Relaxed structures: RuPdAs

One point defect at a time was put into RuPdAs: Pd vacancy; As interstitial. The perfect cell has 48 atoms. Its lattice was held, and the atoms relaxed.

A neutral Pd vacancy in RuPdAs (F-43m), 48-atom cell, relaxed in r2SCAN:
{"group": "I-43m", "cell": {"a": 11.491}, "sites": [["As", "8c", 0.1146, 0.1146, 0.8854], ["As", "24g", 0.1242, 0.3729, 0.6271], ["Pd", "6b", 0, 0, 0.5], ["Pd", "24g", 0.0016, 0.2478, 0.2478], ["Ru", "8c", 0.2455, 0.2455, 0.7545], ["Ru", "12d", 0, 0.25, 0.5], ["Ru", "12e", 0, 0, 0.2512]]}

A neutral Pd vacancy in RuPdAs (F-43m), 48-atom cell, relaxed in PBEsol:
{"group": "I-43m", "cell": {"a": 11.426}, "sites": [["As", "8c", 0.1138, 0.1138, 0.8862], ["As", "24g", 0.1242, 0.3727, 0.6273], ["Pd", "6b", 0, 0, 0.5], ["Pd", "24g", 0.0017, 0.2477, 0.2477], ["Ru", "8c", 0.245, 0.245, 0.755], ["Ru", "12d", 0, 0.25, 0.5], ["Ru", "12e", 0, 0, 0.2523]]}

A neutral Pd vacancy in RuPdAs (F-43m), 48-atom cell, relaxed in r2SCAN+D3(BJ)-ATM:
{"group": "I-43m", "cell": {"a": 11.458}, "sites": [["As", "8c", 0.114, 0.114, 0.886], ["As", "24g", 0.1242, 0.3728, 0.6272], ["Pd", "6b", 0, 0, 0.5], ["Pd", "24g", 0.0017, 0.2478, 0.2478], ["Ru", "8c", 0.2452, 0.2452, 0.7548], ["Ru", "12d", 0, 0.25, 0.5], ["Ru", "12e", 0, 0, 0.2513]]}

A neutral As interstitial in RuPdAs (F-43m), 48-atom cell, relaxed in r2SCAN:
{"group": "I-43m", "cell": {"a": 11.491}, "sites": [["As", "2a", 0, 0, 0], ["As", "8c", 0.2493, 0.2493, 0.7507], ["As", "12d", 0, 0.25, 0.5], ["As", "12e", 0, 0, 0.2612], ["Pd", "8c", 0.1287, 0.1287, 0.8713], ["Pd", "24g", 0.1257, 0.3728, 0.6272], ["Ru", "8c", 0.1209, 0.1209, 0.1209], ["Ru", "24g", 0.1227, 0.3753, 0.3753]]}

A neutral As interstitial in RuPdAs (F-43m), 48-atom cell, relaxed in PBEsol:
{"group": "I-43m", "cell": {"a": 11.426}, "sites": [["As", "2a", 0, 0, 0], ["As", "8c", 0.2496, 0.2496, 0.7504], ["As", "12d", 0, 0.25, 0.5], ["As", "12e", 0, 0, 0.2603], ["Pd", "8c", 0.1285, 0.1285, 0.8715], ["Pd", "24g", 0.1255, 0.373, 0.627], ["Ru", "8c", 0.1219, 0.1219, 0.1219], ["Ru", "24g", 0.1229, 0.3751, 0.3751]]}

A neutral As interstitial in RuPdAs (F-43m), 48-atom cell, relaxed in r2SCAN+D3(BJ)-ATM:
{"group": "I-43m", "cell": {"a": 11.458}, "sites": [["As", "2a", 0, 0, 0], ["As", "8c", 0.2494, 0.2494, 0.7506], ["As", "12d", 0, 0.25, 0.5], ["As", "12e", 0, 0, 0.2611], ["Pd", "8c", 0.1287, 0.1287, 0.8713], ["Pd", "24g", 0.1257, 0.3728, 0.6272], ["Ru", "8c", 0.121, 0.121, 0.121], ["Ru", "24g", 0.1227, 0.3752, 0.3752]]}
